Relaxed structures: BaSrRu2O6

Biaxial strain was applied to BaSrRu2O6 in the (010) plane. Positive strain is tensile. Indices refer to the conventional cell of the ordered crystal (Amm2). The atoms and the rest of the lattice relaxed, so that the only stress is the imposed one.

BaSrRu2O6 (Amm2), -0.5% biaxial strain in the (010) plane, relaxed in PBEsol (GPAW):
{"group": "Amm2", "cell": {"a": 7.416, "b": 3.25, "c": 10.246}, "sites": [["Ba", "2b", 0.5, 0, 0.2481], ["O", "2a", 0, 0, 0.057], ["O", "2b", 0.5, 0, 0.956], ["O", "4c", 0.198, 0, 0.3827], ["O", "4c", 0.2849, 0, 0.6147], ["Ru", "4c", 0.246, 0, 0.998], ["Sr", "2a", 0, 0, 0.748]]}

BaSrRu2O6 (Amm2), +0.5% biaxial strain in the (010) plane, relaxed in PBEsol (GPAW):
{"group": "Amm2", "cell": {"a": 7.491, "b": 3.235, "c": 10.349}, "sites": [["Ba", "2b", 0.5, 0, 0.2483], ["O", "2a", 0, 0, 0.0561], ["O", "2b", 0.5, 0, 0.9564], ["O", "4c", 0.1989, 0, 0.3831], ["O", "4c", 0.2841, 0, 0.6146], ["Ru", "4c", 0.2461, 0, 0.9982], ["Sr", "2a", 0, 0, 0.7475]]}

BaSrRu2O6 (Amm2), +1% biaxial strain in the (010) plane, relaxed in PBEsol (GPAW):
{"group": "Amm2", "cell": {"a": 7.528, "b": 3.229, "c": 10.401}, "sites": [["Ba", "2b", 0.5, 0, 0.2484], ["O", "2a", 0, 0, 0.0557], ["O", "2b", 0.5, 0, 0.9564], ["O", "4c", 0.1993, 0, 0.3833], ["O", "4c", 0.2838, 0, 0.6145], ["Ru", "4c", 0.2461, 0, 0.9983], ["Sr", "2a", 0, 0, 0.7473]]}

BaSrRu2O6 (Amm2), +1% biaxial strain in the (010) plane, other dimensions held, relaxed in PBEsol (GPAW):
{"group": "Amm2", "cell": {"a": 7.528, "b": 3.242, "c": 10.401}, "sites": [["Ba", "2b", 0.5, 0, 0.2483], ["O", "2a", 0, 0, 0.0557], ["O", "2b", 0.5, 0, 0.9565], ["O", "4c", 0.1995, 0, 0.3835], ["O", "4c", 0.2839, 0, 0.6143], ["Ru", "4c", 0.2461, 0, 0.9983], ["Sr", "2a", 0, 0, 0.7472]]}
